Relaxed structures: YIrZn4

One point defect at a time was put into YIrZn4: Y-on-Zn antisite; Ir-on-Y antisite; Ir vacancy. The perfect cell has 24 atoms. Its lattice was held, and the atoms relaxed.

YIrZn4 (F-43m), relaxed in r2SCAN+rVV10:
{"group": "F-43m", "cell": {"a": 7.127}, "sites": [["Ir", "4c", 0.25, 0.25, 0.25], ["Y", "4a", 0, 0, 0], ["Zn", "16e", 0.1239, 0.1239, 0.6239]]}

A neutral Y-on-Zn antisite in YIrZn4 (F-43m), 24-atom cell, relaxed in r2SCAN:
{"group": "R3m", "cell": {"a": 10.12, "c": 12.395}, "sites": [["Ir", "3a", 0, 0, 0.7515], ["Ir", "9b", 0.169, 0.338, 0.0799], ["Y", "3a", 0, 0, 0.3784], ["Y", "3a", 0, 0, 0.9955], ["Y", "9b", 0.1682, 0.3364, 0.3331], ["Zn", "9b", 0.0857, 0.1714, 0.5541], ["Zn", "9b", 0.1679, 0.3357, 0.71], ["Zn", "9b", 0.1693, 0.0847, 0.1977], ["Zn", "18c", 0.0027, 0.2519, 0.875]]}

A neutral Y-on-Zn antisite in YIrZn4 (F-43m), 24-atom cell, relaxed in PBEsol:
{"group": "R3m", "cell": {"a": 10.057, "c": 12.317}, "sites": [["Ir", "3a", 0, 0, 0.7516], ["Ir", "9b", 0.1689, 0.3378, 0.0802], ["Y", "3a", 0, 0, 0.3779], ["Y", "3a", 0, 0, 0.9955], ["Y", "9b", 0.1679, 0.3358, 0.3334], ["Zn", "9b", 0.0854, 0.1708, 0.5539], ["Zn", "9b", 0.1678, 0.3355, 0.7098], ["Zn", "9b", 0.169, 0.0845, 0.1977], ["Zn", "18c", 0.0024, 0.2519, 0.875]]}

A neutral Y-on-Zn antisite in YIrZn4 (F-43m), 24-atom cell, relaxed in r2SCAN+rVV10:
{"group": "R3m", "cell": {"a": 10.079, "c": 12.344}, "sites": [["Ir", "3a", 0, 0, 0.7516], ["Ir", "9b", 0.1687, 0.3374, 0.0802], ["Y", "3a", 0, 0, 0.3783], ["Y", "3a", 0, 0, 0.9955], ["Y", "9b", 0.168, 0.336, 0.3332], ["Zn", "9b", 0.0856, 0.1713, 0.5541], ["Zn", "9b", 0.1678, 0.3357, 0.7099], ["Zn", "9b", 0.1693, 0.0847, 0.1977], ["Zn", "18c", 0.0026, 0.2519, 0.8749]]}

A neutral Ir-on-Y antisite in YIrZn4 (F-43m), 24-atom cell, relaxed in r2SCAN:
{"group": "P-43m", "cell": {"a": 7.156}, "sites": [["Ir", "1a", 0, 0, 0], ["Ir", "4e", 0.255, 0.255, 0.255], ["Y", "3c", 0, 0.5, 0.5], ["Zn", "4e", 0.3737, 0.3737, 0.6263], ["Zn", "12i", 0.1167, 0.1167, 0.6386]]}

A neutral Ir-on-Y antisite in YIrZn4 (F-43m), 24-atom cell, relaxed in PBEsol:
{"group": "P-43m", "cell": {"a": 7.111}, "sites": [["Ir", "1a", 0, 0, 0], ["Ir", "4e", 0.2548, 0.2548, 0.2548], ["Y", "3c", 0, 0.5, 0.5], ["Zn", "4e", 0.3737, 0.3737, 0.6263], ["Zn", "12i", 0.1172, 0.1172, 0.6378]]}

A neutral Ir-on-Y antisite in YIrZn4 (F-43m), 24-atom cell, relaxed in r2SCAN+rVV10:
{"group": "P-43m", "cell": {"a": 7.127}, "sites": [["Ir", "1a", 0, 0, 0], ["Ir", "4e", 0.2547, 0.2547, 0.2547], ["Y", "3c", 0, 0.5, 0.5], ["Zn", "4e", 0.3738, 0.3738, 0.6262], ["Zn", "12i", 0.1169, 0.1169, 0.6383]]}

A neutral Ir vacancy in YIrZn4 (F-43m), 24-atom cell, spin-polarized, relaxed in r2SCAN:
{"group": "P-43m", "cell": {"a": 7.156}, "sites": [["Ir", "3c", 0, 0.5, 0.5], ["Y", "4e", 0.2431, 0.2431, 0.7569], ["Zn", "4e", 0.3761, 0.3761, 0.3761], ["Zn", "12i", 0.1301, 0.1301, 0.3792]]}

A neutral Ir vacancy in YIrZn4 (F-43m), 24-atom cell, spin-polarized, relaxed in PBEsol:
{"group": "P-43m", "cell": {"a": 7.111}, "sites": [["Ir", "3c", 0, 0.5, 0.5], ["Y", "4e", 0.2434, 0.2434, 0.7566], ["Zn", "4e", 0.376, 0.376, 0.376], ["Zn", "12i", 0.1297, 0.1297, 0.379]]}

A neutral Ir vacancy in YIrZn4 (F-43m), 24-atom cell, spin-polarized, relaxed in r2SCAN+rVV10:
{"group": "P-43m", "cell": {"a": 7.127}, "sites": [["Ir", "3c", 0, 0.5, 0.5], ["Y", "4e", 0.2428, 0.2428, 0.7572], ["Zn", "4e", 0.3761, 0.3761, 0.3761], ["Zn", "12i", 0.1301, 0.1301, 0.3792]]}
